Crystal record: MnMoO4 (P2/c)

The starting structure is Materials Project mp-19455.

Method
VASP relaxed the atoms and the lattice in PBE+U, with PBE PAW potentials (O, Mn_pv, Mo_pv), a 520 eV cutoff, Gaussian smearing of 0.05 eV, U = 3.9 eV on Mn d, U = 4.38 eV on Mo d and 5×4×3 k-points along the computed cell's own vectors. r2SCAN was run once at that geometry, with no U, from the same starting spins. The spins are collinear and spin–orbit coupling is left out, so no moment has an orbital part. An atom's moment is the part within a sphere round it, so the atoms' moments needn't add up to the cell's. In a test, such moments on V to Ni lay typically 0.2 to 0.4 μB from measured ordered moments. In a test, a search of spin orders like the one below ended with antiparallel spins for three in four known antiferromagnets, and with parallel ones for seven in eight ferromagnets.

Computing times, on virtual CPUs of a shared Intel Xeon server
Method | k-points | Work | Runs | Total CPU time
PBE+U (VASP) | 5×4×3 | 1 cell of 24 atoms, relaxed | 8 | 5.1 h
r2SCAN (VASP) | 5×4×3 | 1 cell of 24 atoms, fixed geometry | 1 | 90 min
A total includes any relaxation, mostly from another method's geometry, and further runs for band edges, spin states, other properties or references, whose cells and meshes can differ.

The PBE+U formation energy is against the pure elements, each relaxed by the same method but with no U on Mn or Mo. It includes the fitted corrections of Wang et al. (2021) that the Materials Project uses: −0.687 eV for each O, −1.668 eV for each Mn and −3.202 eV for each Mo. In a test on known compounds, such values lay typically 0.05 eV per atom from measured enthalpies, and over 0.18 in one case of ten. It doesn't show whether the crystal is stable against other compounds.

Structure
The crystal is monoclinic (P2/c). Its 24-atom cell in POSCAR format:
MnMoO4
1.0
0.0753 0 -5.0409
0 -5.8359 0
-9.6992 0 0.0443
O Mn Mo
16 4 4
Direct
0.5559 0.3952 0.6445
0.9441 0.3952 0.8555
0.4441 0.6048 0.8555
0.0559 0.6048 0.6445
0.6062 0.8714 0.625
0.8938 0.8714 0.875
0.3938 0.1286 0.875
0.1062 0.1286 0.625
0.5559 0.3952 0.1445
0.9441 0.3952 0.3555
0.4441 0.6048 0.3555
0.0559 0.6048 0.1445
0.6062 0.8714 0.125
0.8938 0.8714 0.375
0.3938 0.1286 0.375
0.1062 0.1286 0.125
0.75 0.1842 0
0.25 0.8158 0
0.75 0.1842 0.5
0.25 0.8158 0.5
0.25 0.3204 0.75
0.75 0.6796 0.75
0.25 0.3204 0.25
0.75 0.6796 0.25

Spin moments in μB, in the same order of atoms:
PBE+U: 0.01 −0.01 −0.01 0.01 0.01 −0.01 −0.01 0.01 −0.01 0.01 0.01 −0.01 −0.01 0.01 0.01 −0.01 4.59 4.59 −4.59 −4.59 0.00 0.00 0.00 0.00
r2SCAN: 0.01 −0.01 −0.01 0.01 0.01 −0.01 −0.01 0.01 −0.01 0.01 0.01 −0.01 −0.01 0.01 0.01 −0.01 4.46 4.46 −4.46 −4.46 0.00 0.00 0.00 0.00

Results
Net spin moment of the 24-atom cell: PBE+U gives 0.00 μB, r2SCAN gives 0.00 μB
Formation energy: PBE+U gives −2.115 eV/atom
Volume: PBE+U gives 11.89 Å³ per atom

In PBE+U the state given has antiparallel spins that cancel, and a gap at the computed k-points. Its spins started with sizes of 5 μB on Mn. The cell was doubled to hold this order. The crystal was first relaxed from a start with parallel spins, and two other patterns of signs were then tried at that geometry. The lower lay 3 meV per atom of Mn below the first state, so it was relaxed in its turn and is the one given. The first had parallel spins, with a net moment of 20.00 μB for this cell. So small a difference leaves the true order open. The relaxation kept the symmetry of the atoms and their starting spins. Any distortions of under 0.02 Å were then averaged out.